Hexagonal SiCO4 from first principles

This crystal was derived from SiO2 (P63/mmc) by replacing 50% of the Si by Ge in an ordered pattern, then replacing Ge by C.

How was it computed?
The geometry is from PBEsol (GPAW, 800 eV cutoff) under symmetry constraints. Single-point runs followed with the hybrid PBE0@PBE (GPAW). Values from the machine-learned potential SevenNet-0+D3(BJ) follow a separate relaxation.

Computing times, on virtual CPUs of a shared server
Method | k-points | One run
PBEsol (GPAW) | 6×6×3 | 1.9 min on 2 CPUs
rSCAN (VASP) | 6×6×3 | not given
PBE0@PBE (GPAW) | 4×4×2 | 1.9 min on 4 CPUs
SevenNet-0+D3(BJ) | n/a | under 1 s on 1 CPU
One run is the wall time to compute the 12-atom cell from scratch, at fixed geometry with those k-points, plus any analysis of its bands, orbitals and charges, which differs between methods.

A machine-learned potential finds that this structure, once disturbed, distorts and gains at least 143 meV per atom. The formation energy's elemental references include diamond-cubic C.

Where are the atoms?
The crystal is hexagonal (P63mc). Its primitive cell in POSCAR format:
SiCO4
1.0
4.2065 2.4286 0
-4.2065 2.4286 0
0 0 7.9187
O Si C
8 2 2
Direct
0.0271 0.5136 0.0049
0.5136 0.0271 0.5049
0.5136 0.4864 0.5049
0.4864 0.5136 0.0049
0.6667 0.3333 0.7349
0.3333 0.6667 0.2349
0.9729 0.4864 0.5049
0.4864 0.9729 0.0049
0.6667 0.3333 0.9378
0.3333 0.6667 0.4378
0.3333 0.6667 0.0626
0.6667 0.3333 0.5626

What does the calculation predict?
Band gap (eV): PBEsol gives 5.83, PBE0@PBE gives 8.32
Formation energy (eV/atom): PBEsol gives −1.694, SevenNet-0+D3(BJ) gives −1.736
Volume per atom (Å³): PBEsol gives 13.48, SevenNet-0+D3(BJ) gives 13.61
Harmonic-mean electron mass (m_e): PBEsol gives 0.631

In PBEsol the gap is direct; the valence edge is mainly O p; the conduction edge is mainly O s. Local-orbital PBE in the program CP2K disagrees on the harmonic-mean electron mass, giving 0.954 m_e.

What is known of its stability?
At 0 K, SevenNet-0+D3(BJ) finds it unstable, with imaginary vibration at the zone centre (down to 197i cm⁻¹).